Trigonal AgZrS2 from first principles

AgZrS2 was built from LiZrS2 (R3m) by replacing Li by Ag.

Structure relaxed by PBE in our DFT code. Relaxed separately: the machine-learned potential PET-OMat-S.

Computing times, on virtual CPUs of a shared Intel Xeon (Granite Rapids) server
Method | k-points | One run
PBE (our DFT code) | 11×11×11 | 68 s on 1 CPU
r2SCAN (VASP) | 11×11×11 | not given
PET-OMat-S | n/a | under 1 s on 1 CPU
One run is the wall time to compute the 4-atom cell from scratch, at fixed geometry with those k-points, plus any analysis of its bands, orbitals and charges, which differs between methods.

A machine-learned potential finds that this structure, once disturbed, distorts and gains at least 60 meV per atom. The density of states is a broadened average over interpolated bands, and can be 20% or more from the value at the Fermi level itself. PBE: This metal's shear constants change too much with the k-mesh or smearing to give. The formation energy's elemental references include the S8 molecule. The Fermi velocity is from interpolated bands, which at times puts it 10 to 20% too low.

data_AgZrS2
_symmetry_space_group_name_H-M 'R3m'
_symmetry_Int_Tables_number 160
_cell_length_a 3.628
_cell_length_b 3.628
_cell_length_c 20.672
_cell_angle_alpha 90
_cell_angle_beta 90
_cell_angle_gamma 120
loop_
_atom_site_label
_atom_site_fract_x
_atom_site_fract_y
_atom_site_fract_z
Ag1 0 0 0.161
S1 0 0 0.408
S2 0 0 0.5907
Zr1 0 0 0.0002

At 0 K, PBE finds it unstable against strain.

Property | Method and value
Formation energy (eV/atom) | PBE gives −0.970, PET-OMat-S gives −0.968
Volume per atom (Å³) | PBE gives 19.64, PET-OMat-S gives 19.56
Density of states at E_F (states/eV per atom) | PBE gives 0.42
Highest phonon at Γ (cm⁻¹) | PBE gives 306, PET-OMat-S gives 304
Mean Fermi velocity (10⁵ m/s) | PBE gives 4.6

It has no band gap in PBE, and the states at the Fermi level are mainly Zr d. Local-orbital LDA in the program SIESTA disagrees on the volume per atom, giving 18.09 Å³.